Relaxed structures: Sn3S4Se2

Sheets with different numbers of (001) layers were taken from layered Sn3S4Se2, stacked as in the bulk. Indices refer to the conventional cell of the ordered crystal (Cm). On the hexagonal axes of the simpler crystal in which S and Se aren't told apart, (001) is of the type {0001}. Each sheet stands free in vacuum, and its atoms and in-plane lattice relaxed.

A sheet of Sn3S4Se2 (Cm), 1 layer, relaxed in PBE+D3(BJ) (VASP):
9
Lattice="9.8253 -0.0002 0 -0.7037 3.6515 0 0 0 16.1158" pbc="T T F"
S 2.093 0.403 6.512
S 8.426 1.624 6.532
S 4.916 2.841 6.493
Sn 0.002 0 8.004
Sn 6.298 1.214 7.976
Sn 2.821 2.437 7.968
S 4.213 0.812 9.431
Se 0.734 2.035 9.627
Se 6.984 3.239 9.619

A sheet of Sn3S4Se2 (Cm), 2 layers, relaxed in PBE+D3(BJ) (VASP):
18
Lattice="9.8356 -0.0001 0 -0.7044 3.6552 0 0 0 22.0009" pbc="T T F"
S 2.104 0.406 6.504
S 8.43 1.624 6.514
S 4.918 2.843 6.492
Sn 0.004 0.001 7.979
Sn 6.304 1.215 7.969
Sn 2.824 2.44 7.968
S 4.218 0.813 9.429
Se 0.728 2.036 9.605
Se 6.998 3.244 9.6
S 2.102 0.405 12.419
S 8.436 1.626 12.426
S 4.907 2.841 12.387
Sn 0.002 0 13.898
Sn 6.298 1.214 13.861
Sn 2.824 2.44 13.877
S 4.222 0.814 15.332
Se 0.728 2.036 15.524
Se 6.986 3.242 15.502
